Relaxed structures: Au

The outermost plane of Au on both faces of a (311) film of Au was replaced by Al, Fe or Co. The film has 10 atoms in its cell. They relaxed, at the in-plane lattice that an earlier step gave it.

A (311) film of Au, about 12 Å thick, relaxed in PBE (VASP):
10
Lattice="2.9385 0 0 -1.4692 4.8729 0 0 0 24.2752" pbc="T T F"
Au 0 2.59 6.651
Au 1.469 0.383 7.631
Au 1.469 3.157 9.041
Au 0 0.923 10.249
Au 0 3.558 11.512
Au 1.469 1.314 12.763
Au 1.469 3.95 14.027
Au 0 1.716 15.234
Au 0 4.49 16.645
Au 1.469 2.283 17.624

A (311) film of Au, about 12 Å thick, with Al for the outermost Au, relaxed in PBE (VASP):
10
Lattice="2.9385 0 0 -1.4692 4.8729 0 0 0 23.9809" pbc="T T F"
Au 0 4.379 6.773
Al 0 1.555 7.264
Au 1.469 2.98 8.892
Au 0 0.753 10.017
Au 0 3.529 11.387
Au 1.469 1.344 12.594
Au 1.469 4.12 13.964
Au 0 1.893 15.089
Al 1.469 3.318 16.717
Au 1.469 0.494 17.208

A (311) film of Au, about 12 Å thick, with Fe for the outermost Au, spin-polarized, relaxed in PBE (VASP):
10
Lattice="2.9385 0 0 -1.4692 4.8729 0 0 0 23.9809" pbc="T T F"
Fe 0 2.254 6.872
Au 1.469 0.109 7.268
Au 1.469 3.06 8.897
Au 0 0.854 10.077
Au 0 3.547 11.375
Au 1.469 1.326 12.606
Au 1.469 4.019 13.903
Au 0 1.813 15.084
Au 0 4.764 16.712
Fe 1.469 2.619 17.109

A (311) film of Au, about 12 Å thick, with Co for the outermost Au, spin-polarized, relaxed in PBE (VASP):
10
Lattice="2.9385 0 0 -1.4692 4.8729 0 0 0 23.9809" pbc="T T F"
Au 0 4.262 6.802
Co 0 1.481 7.324
Au 1.469 3.006 8.91
Au 0 0.802 10.058
Au 0 3.537 11.374
Au 1.469 1.335 12.607
Au 1.469 4.071 13.923
Au 0 1.867 15.071
Co 1.469 3.392 16.657
Au 1.469 0.61 17.179
